Computed properties of GeSn2N4 (R3m)

GeSn2N4 was derived from GeSi2N4 (R3m; itself made from Si3N4 by substitution) by replacing Si by Sn.

Structure relaxed by PBE in a DFT program. Also run on that structure: the hybrid HSE06 and r2SCAN+rVV10. Relaxed separately: the machine-learned potential PET-OMat-S.

Computing times, on virtual CPUs of a shared Intel Xeon (Granite Rapids) server
Method | k-points | One run
PBE | 6×6×6 | 2.4 min on 1 CPU
r2SCAN+rVV10 | 6×6×6 | 81 s on 1 CPU
HSE06 | 3×3×3 | 4.4 min on 1 CPU
PET-OMat-S | n/a | under 1 s on 1 CPU
One run is the wall time to compute the 14-atom cell from scratch, at fixed geometry with those k-points, plus any analysis of its bands, orbitals and charges, which differs between methods.

Trigonal, R3m (No. 160, hexagonal axes), with a = 6.295 Å, c = 15.341 Å
N 9b (0.3491, 0.1746, 0.0391), 9b (0.1835, 0.3670, 0.2100), 3a (0, 0, 0.3848), 3a (0, 0, 0.8718)
Sn 9b (1/2, 0.0000, 0.1248), 3a (0, 0, 0.2515)
Ge 3a (0, 0, 0.6227), 3a (0, 0, 0.9975)

At 0 K, PET-OMat-S finds no imaginary vibration at the zone centre. In PBE it is unstable against its elements.

Band gap (eV): PBE gives 0.05, HSE06 gives 1.14, r2SCAN+rVV10 gives 0.38
Formation energy (eV/atom): PBE gives 0.274, PET-OMat-S gives 0.172
Volume per atom (Å³): PBE gives 12.54, PET-OMat-S gives 12.53
Bulk modulus (GPa): PET-OMat-S gives 167
Harmonic-mean electron mass (m_e): r2SCAN+rVV10 gives 0.102
Harmonic-mean hole mass (m_e): r2SCAN+rVV10 gives 0.76

The PBE gap is so narrow that the bands may be crossed or inverted.